Relaxed structures: GeSi4

The amount of Ga in GeSi4 was varied, by putting it in place of one Ge atom (site 1 of 2) in cells of 30 and 20 atoms. In each cell the atoms and the lattice relaxed.

Ga substituting for Ge (site 1 of 2) in GeSi4 (Cm), 16.7% Ga, relaxed in r2SCAN (VASP):
30
Lattice="-6.4343 -5.8004 -0.0137 -6.4343 5.8004 -0.0137 4.6618 0 -8.2667" pbc="T T T"
Si 0.576 -1.933 -7.864
Si -5.88 0.005 -7.878
Si 0.555 1.929 -7.865
Si -3.554 -3.864 -7.452
Si -3.554 -0.003 -7.452
Si -3.536 3.867 -7.453
Si -2.935 -1.933 -6.23
Si 3.494 0.008 -6.225
Si -2.94 1.925 -6.239
Si -0.615 -1.933 -5.831
Si -7.064 -0.012 -5.846
Si -0.629 1.946 -5.832
Ga -6.439 -1.933 -4.564
Ge -0.01 0.009 -4.564
Ge -6.445 1.924 -4.578
Si -4.09 -1.933 -4.184
Si -10.515 0.001 -4.191
Si -4.081 1.933 -4.177
Ge -3.491 -3.859 -2.907
Ge -3.491 -0.008 -2.907
Ge -3.502 3.867 -2.886
Si -7.583 -1.933 -2.46
Si -7.577 1.922 -2.455
Si -1.143 0.012 -2.441
Si -7.019 -3.854 -1.223
Si -7.019 -0.013 -1.223
Si -7.023 3.867 -1.237
Si -4.693 -3.862 -0.821
Si -4.693 -0.005 -0.821
Si -4.71 3.867 -0.808

Ga substituting for Ge (site 1 of 2) in GeSi4 (Cm), 16.7% Ga, relaxed in PBE (GPAW):
30
Lattice="-6.495 -5.8494 -0.0152 -6.495 5.8494 -0.0152 4.704 0 -8.3448" pbc="T T T"
Si -5.938 0.006 -7.958
Si 0.581 -1.95 -7.94
Si 0.557 1.944 -7.943
Si -3.595 -3.896 -7.524
Si -3.595 -0.004 -7.524
Si -3.574 3.9 -7.526
Si -2.962 -1.95 -6.298
Si 3.521 0.01 -6.292
Si -2.973 1.94 -6.307
Si -0.626 -1.95 -5.897
Si -7.142 -0.006 -5.92
Si -0.647 1.956 -5.905
Ga -6.501 -1.95 -4.608
Ge -0.012 0.01 -4.608
Ge -6.507 1.94 -4.623
Si -4.115 -1.95 -4.233
Si -10.61 0.001 -4.241
Si -4.115 1.949 -4.226
Ge -3.518 -3.891 -2.933
Ge -3.518 -0.008 -2.933
Ge -3.534 3.9 -2.911
Si -7.653 -1.95 -2.465
Si -1.147 0.014 -2.453
Si -7.642 1.936 -2.468
Si -7.083 -3.887 -1.225
Si -7.083 -0.013 -1.225
Si -7.089 3.9 -1.244
Si -4.74 -3.893 -0.824
Si -4.74 -0.007 -0.824
Si -4.76 3.9 -0.811

Ga substituting for Ge (site 1 of 2) in GeSi4 (Cm), 25% Ga, relaxed in r2SCAN (VASP):
20
Lattice="6.4475 1.9241 0.0042 0.0068 7.6737 0.001 1.7612 -1.9159 8.3382" pbc="T T T"
Si 2.338 3.829 0.407
Si 2.345 7.681 0.414
Si 4.663 3.854 0.832
Si 4.678 7.668 0.842
Si 5.267 1.93 2.062
Si 5.28 5.751 2.086
Si 1.14 -0.008 2.431
Si 1.153 3.855 2.427
Ge 1.767 1.921 3.762
Ga 1.78 5.757 3.801
Si 4.139 1.92 4.131
Si 4.144 5.764 4.131
Ge 4.713 -0.003 5.437
Ge 4.709 3.845 5.434
Si 7.069 3.84 5.887
Si 7.075 7.686 5.888
Si 7.618 1.918 7.139
Si 7.616 5.768 7.135
Si 3.5 0.003 7.503
Si 3.502 3.842 7.518

Ga substituting for Ge (site 1 of 2) in GeSi4 (Cm), 25% Ga, relaxed in PBE (GPAW):
20
Lattice="6.5053 1.937 0.0057 0.0019 7.7419 0.0002 1.7809 -1.935 8.4206" pbc="T T T"
Si 2.357 3.861 0.406
Si 2.362 7.75 0.416
Si 4.697 3.886 0.84
Si 4.711 7.732 0.853
Si 5.311 1.947 2.075
Si 5.325 5.798 2.1
Si 1.142 -0.003 2.44
Si 1.156 3.881 2.435
Ge 1.783 1.937 3.799
Ga 1.794 5.806 3.839
Si 4.184 1.934 4.164
Si 4.196 5.81 4.166
Ge 4.76 -0.005 5.492
Ge 4.755 3.875 5.491
Si 7.14 3.868 5.959
Si 7.139 7.749 5.967
Si 7.689 1.931 7.22
Si 7.683 5.813 7.215
Si 3.53 -0.001 7.581
Si 3.528 3.873 7.599
